Relaxed structures: InSnF5

Biaxial strain was applied to InSnF5 in the (001) plane. Positive strain is tensile. Indices refer to the conventional cell of the ordered crystal (Immm). The atoms and the rest of the lattice relaxed, so that the only stress is the imposed one.

InSnF5 (Immm), relaxed in BEEF-vdW (VASP):
{"group": "Immm", "cell": {"a": 4.224, "b": 7.879, "c": 9.297}, "sites": [["F", "2c", 0, 0, 0.5], ["F", "4g", 0, 0.2467, 0], ["F", "4j", 0, 0.5, 0.2125], ["In", "2b", 0, 0.5, 0.5], ["Sn", "2d", 0, 0.5, 0]]}

InSnF5 (Immm), relaxed in AM05 (SIESTA):
{"group": "Immm", "cell": {"a": 4.221, "b": 7.53, "c": 9.137}, "sites": [["F", "2c", 0, 0, 0.5], ["F", "4g", 0, 0.2344, 0], ["F", "4j", 0, 0.5, 0.2157], ["In", "2b", 0, 0.5, 0.5], ["Sn", "2d", 0, 0.5, 0]]}

InSnF5 (Immm), -1.5% biaxial strain in the (001) plane, relaxed in r2SCAN (our DFT code):
{"group": "Immm", "cell": {"a": 4.059, "b": 7.555, "c": 9.124}, "sites": [["F", "2c", 0, 0, 0.5], ["F", "4g", 0, 0.2409, 0], ["F", "4j", 0, 0.5, 0.2123], ["In", "2b", 0, 0.5, 0.5], ["Sn", "2d", 0, 0.5, 0]]}

InSnF5 (Immm), -1.5% biaxial strain in the (001) plane, relaxed in PBEsol (our DFT code):
{"group": "Immm", "cell": {"a": 4.082, "b": 7.478, "c": 9.085}, "sites": [["F", "2c", 0, 0, 0.5], ["F", "4g", 0, 0.2366, 0], ["F", "4j", 0, 0.5, 0.2142], ["In", "2b", 0, 0.5, 0.5], ["Sn", "2d", 0, 0.5, 0]]}

InSnF5 (Immm), -1.5% biaxial strain in the (001) plane, relaxed in BEEF-vdW (VASP):
{"group": "Immm", "cell": {"a": 4.161, "b": 7.762, "c": 9.332}, "sites": [["F", "2c", 0, 0, 0.5], ["F", "4g", 0, 0.2428, 0], ["F", "4j", 0, 0.5, 0.2116], ["In", "2b", 0, 0.5, 0.5], ["Sn", "2d", 0, 0.5, 0]]}

InSnF5 (Immm), -1.5% biaxial strain in the (001) plane, relaxed in r2SCAN+SOC (our DFT code):
{"group": "Immm", "cell": {"a": 4.059, "b": 7.555, "c": 9.124}, "sites": [["F", "2c", 0, 0, 0.5], ["F", "4g", 0, 0.2409, 0], ["F", "4j", 0, 0.5, 0.2123], ["In", "2b", 0, 0.5, 0.5], ["Sn", "2d", 0, 0.5, 0]]}

InSnF5 (Immm), -1.5% biaxial strain in the (001) plane, relaxed in AM05 (SIESTA):
{"group": "Immm", "cell": {"a": 4.157, "b": 7.417, "c": 9.172}, "sites": [["F", "2c", 0, 0, 0.5], ["F", "4g", 0, 0.2304, 0], ["F", "4j", 0, 0.5, 0.2148], ["In", "2b", 0, 0.5, 0.5], ["Sn", "2d", 0, 0.5, 0]]}

InSnF5 (Immm), -0.75% biaxial strain in the (001) plane, relaxed in r2SCAN (our DFT code):
{"group": "Immm", "cell": {"a": 4.09, "b": 7.613, "c": 9.106}, "sites": [["F", "2c", 0, 0, 0.5], ["F", "4g", 0, 0.2429, 0], ["F", "4j", 0, 0.5, 0.2127], ["In", "2b", 0, 0.5, 0.5], ["Sn", "2d", 0, 0.5, 0]]}

InSnF5 (Immm), -0.75% biaxial strain in the (001) plane, relaxed in PBEsol (our DFT code):
{"group": "Immm", "cell": {"a": 4.113, "b": 7.535, "c": 9.068}, "sites": [["F", "2c", 0, 0, 0.5], ["F", "4g", 0, 0.2385, 0], ["F", "4j", 0, 0.5, 0.2146], ["In", "2b", 0, 0.5, 0.5], ["Sn", "2d", 0, 0.5, 0]]}

InSnF5 (Immm), -0.75% biaxial strain in the (001) plane, relaxed in BEEF-vdW (VASP):
{"group": "Immm", "cell": {"a": 4.193, "b": 7.821, "c": 9.313}, "sites": [["F", "2c", 0, 0, 0.5], ["F", "4g", 0, 0.2448, 0], ["F", "4j", 0, 0.5, 0.2121], ["In", "2b", 0, 0.5, 0.5], ["Sn", "2d", 0, 0.5, 0]]}

InSnF5 (Immm), -0.75% biaxial strain in the (001) plane, relaxed in r2SCAN+SOC (our DFT code):
{"group": "Immm", "cell": {"a": 4.09, "b": 7.612, "c": 9.106}, "sites": [["F", "2c", 0, 0, 0.5], ["F", "4g", 0, 0.2428, 0], ["F", "4j", 0, 0.5, 0.2128], ["In", "2b", 0, 0.5, 0.5], ["Sn", "2d", 0, 0.5, 0]]}

InSnF5 (Immm), -0.75% biaxial strain in the (001) plane, relaxed in AM05 (SIESTA):
{"group": "Immm", "cell": {"a": 4.189, "b": 7.474, "c": 9.156}, "sites": [["F", "2c", 0, 0, 0.5], ["F", "4g", 0, 0.2324, 0], ["F", "4j", 0, 0.5, 0.2152], ["In", "2b", 0, 0.5, 0.5], ["Sn", "2d", 0, 0.5, 0]]}

InSnF5 (Immm), +0.75% biaxial strain in the (001) plane, relaxed in r2SCAN (our DFT code):
{"group": "Immm", "cell": {"a": 4.152, "b": 7.728, "c": 9.072}, "sites": [["F", "2c", 0, 0, 0.5], ["F", "4g", 0, 0.2467, 0], ["F", "4j", 0, 0.5, 0.2136], ["In", "2b", 0, 0.5, 0.5], ["Sn", "2d", 0, 0.5, 0]]}

InSnF5 (Immm), +0.75% biaxial strain in the (001) plane, relaxed in PBEsol (our DFT code):
{"group": "Immm", "cell": {"a": 4.175, "b": 7.649, "c": 9.036}, "sites": [["F", "2c", 0, 0, 0.5], ["F", "4g", 0, 0.2425, 0], ["F", "4j", 0, 0.5, 0.2154], ["In", "2b", 0, 0.5, 0.5], ["Sn", "2d", 0, 0.5, 0]]}

InSnF5 (Immm), +0.75% biaxial strain in the (001) plane, relaxed in BEEF-vdW (VASP):
{"group": "Immm", "cell": {"a": 4.256, "b": 7.939, "c": 9.279}, "sites": [["F", "2c", 0, 0, 0.5], ["F", "4g", 0, 0.2487, 0], ["F", "4j", 0, 0.5, 0.213], ["In", "2b", 0, 0.5, 0.5], ["Sn", "2d", 0, 0.5, 0]]}

InSnF5 (Immm), +0.75% biaxial strain in the (001) plane, relaxed in r2SCAN+SOC (our DFT code):
{"group": "Immm", "cell": {"a": 4.152, "b": 7.727, "c": 9.073}, "sites": [["F", "2c", 0, 0, 0.5], ["F", "4g", 0, 0.2467, 0], ["F", "4j", 0, 0.5, 0.2136], ["In", "2b", 0, 0.5, 0.5], ["Sn", "2d", 0, 0.5, 0]]}

InSnF5 (Immm), +0.75% biaxial strain in the (001) plane, relaxed in AM05 (SIESTA):
{"group": "Immm", "cell": {"a": 4.252, "b": 7.587, "c": 9.124}, "sites": [["F", "2c", 0, 0, 0.5], ["F", "4g", 0, 0.2364, 0], ["F", "4j", 0, 0.5, 0.2161], ["In", "2b", 0, 0.5, 0.5], ["Sn", "2d", 0, 0.5, 0]]}

InSnF5 (Immm), +1.5% biaxial strain in the (001) plane, relaxed in r2SCAN (our DFT code) (doubtful: two programs disagree under PBEsol):
{"group": "Immm", "cell": {"a": 4.183, "b": 7.785, "c": 9.056}, "sites": [["F", "2c", 0, 0, 0.5], ["F", "4g", 0, 0.2487, 0], ["F", "4j", 0, 0.5, 0.214], ["In", "2b", 0, 0.5, 0.5], ["Sn", "2d", 0, 0.5, 0]]}

InSnF5 (Immm), +1.5% biaxial strain in the (001) plane, relaxed in PBEsol (our DFT code) (doubtful: two programs disagree under PBEsol):
{"group": "Immm", "cell": {"a": 4.206, "b": 7.706, "c": 9.021}, "sites": [["F", "2c", 0, 0, 0.5], ["F", "4g", 0, 0.2445, 0], ["F", "4j", 0, 0.5, 0.2159], ["In", "2b", 0, 0.5, 0.5], ["Sn", "2d", 0, 0.5, 0]]}

InSnF5 (Immm), +1.5% biaxial strain in the (001) plane, relaxed in BEEF-vdW (VASP):
{"group": "Immm", "cell": {"a": 4.288, "b": 7.998, "c": 9.262}, "sites": [["F", "2c", 0, 0, 0.5], ["F", "4g", 0, 0.2506, 0], ["F", "4j", 0, 0.5, 0.2134], ["In", "2b", 0, 0.5, 0.5], ["Sn", "2d", 0, 0.5, 0]]}

InSnF5 (Immm), +1.5% biaxial strain in the (001) plane, relaxed in r2SCAN+SOC (our DFT code):
{"group": "Immm", "cell": {"a": 4.183, "b": 7.785, "c": 9.057}, "sites": [["F", "2c", 0, 0, 0.5], ["F", "4g", 0, 0.2487, 0], ["F", "4j", 0, 0.5, 0.214], ["In", "2b", 0, 0.5, 0.5], ["Sn", "2d", 0, 0.5, 0]]}

InSnF5 (Immm), +1.5% biaxial strain in the (001) plane, relaxed in AM05 (SIESTA):
{"group": "Immm", "cell": {"a": 4.284, "b": 7.643, "c": 9.114}, "sites": [["F", "2c", 0, 0, 0.5], ["F", "4g", 0, 0.2384, 0], ["F", "4j", 0, 0.5, 0.2163], ["In", "2b", 0, 0.5, 0.5], ["Sn", "2d", 0, 0.5, 0]]}

InSnF5 (Immm), +1.5% biaxial strain in the (001) plane, other dimensions held, relaxed in r2SCAN (our DFT code):
{"group": "Immm", "cell": {"a": 4.183, "b": 7.785, "c": 9.088}, "sites": [["F", "2c", 0, 0, 0.5], ["F", "4g", 0, 0.2486, 0], ["F", "4j", 0, 0.5, 0.2133], ["In", "2b", 0, 0.5, 0.5], ["Sn", "2d", 0, 0.5, 0]]}

InSnF5 (Immm), +1.5% biaxial strain in the (001) plane, other dimensions held, relaxed in PBEsol (our DFT code):
{"group": "Immm", "cell": {"a": 4.206, "b": 7.706, "c": 9.053}, "sites": [["F", "2c", 0, 0, 0.5], ["F", "4g", 0, 0.2444, 0], ["F", "4j", 0, 0.5, 0.2151], ["In", "2b", 0, 0.5, 0.5], ["Sn", "2d", 0, 0.5, 0]]}

InSnF5 (Immm), +1.5% biaxial strain in the (001) plane, other dimensions held, relaxed in BEEF-vdW (VASP):
{"group": "Immm", "cell": {"a": 4.288, "b": 7.998, "c": 9.297}, "sites": [["F", "2c", 0, 0, 0.5], ["F", "4g", 0, 0.2506, 0], ["F", "4j", 0, 0.5, 0.2126], ["In", "2b", 0, 0.5, 0.5], ["Sn", "2d", 0, 0.5, 0]]}

InSnF5 (Immm), +1.5% biaxial strain in the (001) plane, other dimensions held, relaxed in r2SCAN+SOC (our DFT code):
{"group": "Immm", "cell": {"a": 4.183, "b": 7.785, "c": 9.089}, "sites": [["F", "2c", 0, 0, 0.5], ["F", "4g", 0, 0.2486, 0], ["F", "4j", 0, 0.5, 0.2133], ["In", "2b", 0, 0.5, 0.5], ["Sn", "2d", 0, 0.5, 0]]}

InSnF5 (Immm), +1.5% biaxial strain in the (001) plane, other dimensions held, relaxed in AM05 (SIESTA):
{"group": "Immm", "cell": {"a": 4.284, "b": 7.643, "c": 9.138}, "sites": [["F", "2c", 0, 0, 0.5], ["F", "4g", 0, 0.2384, 0], ["F", "4j", 0, 0.5, 0.2157], ["In", "2b", 0, 0.5, 0.5], ["Sn", "2d", 0, 0.5, 0]]}
